Relaxed structures: InGaSe2

Sheets with different numbers of (0001) layers were taken from layered InGaSe2, stacked as in the bulk. Each sheet stands free in vacuum, and its atoms and in-plane lattice relaxed.

InGaSe2 (P-3m1), relaxed in PBE+D3(BJ) (VASP):
{"group": "P-3m1", "cell": {"a": 3.893, "c": 32.824}, "sites": [["Ga", "2d", "1/3", "2/3", 0.0822], ["Ga", "2d", "1/3", "2/3", 0.6677], ["In", "2d", "1/3", "2/3", 0.1622], ["In", "2d", "1/3", "2/3", 0.5878], ["Se", "2d", "1/3", "2/3", 0.2978], ["Se", "2d", "1/3", "2/3", 0.4537], ["Se", "2d", "1/3", "2/3", 0.7963], ["Se", "2d", "1/3", "2/3", 0.9523]]}

A sheet of InGaSe2 (P-3m1), 2 layers, relaxed in PBE+D3(BJ) (VASP):
8
Lattice="3.8922 0 0 -1.9461 3.3707 0 0 0 26.3252" pbc="T T F"
Se 1.946 1.124 6.492
Ga 0 2.247 7.63
In 0 2.247 10.254
Se 1.946 1.124 11.618
Se 0 2.247 14.707
Ga 1.946 1.124 15.843
In 1.946 1.124 18.466
Se 0 2.247 19.833

A sheet of InGaSe2 (P-3m1), 3 layers, relaxed in PBE+D3(BJ) (VASP):
12
Lattice="3.8921 0 0 -1.946 3.3706 0 0 0 34.4855" pbc="T T F"
Se 1.946 1.124 6.472
Ga 0 2.247 7.609
In 0 2.247 10.235
Se 1.946 1.124 11.601
Se 0 2.247 14.707
Ga 1.946 1.124 15.842
In 1.946 1.124 18.465
Se 0 2.247 19.829
Se 1.946 1.124 22.883
In 0 2.247 24.249
Ga 0 2.247 26.874
Se 1.946 1.124 28.011

A sheet of InGaSe2 (P-3m1), 4 layers, relaxed in PBE+D3(BJ) (VASP):
16
Lattice="3.8947 0 0 -1.9473 3.3729 0 0 0 42.6919" pbc="T T F"
Se 1.947 1.124 6.52
Ga 0 2.249 7.656
In 0 2.249 10.28
Se 1.947 1.124 11.643
Se 0 2.249 14.721
Ga 1.947 1.124 15.853
In 1.947 1.124 18.474
Se 0 2.249 19.836
Se 1.947 1.124 22.856
In 0 2.249 24.217
Ga 0 2.249 26.839
Se 1.947 1.124 27.971
Se 0 2.249 31.049
In 1.947 1.124 32.412
Ga 1.947 1.124 35.035
Se 0 2.249 36.172
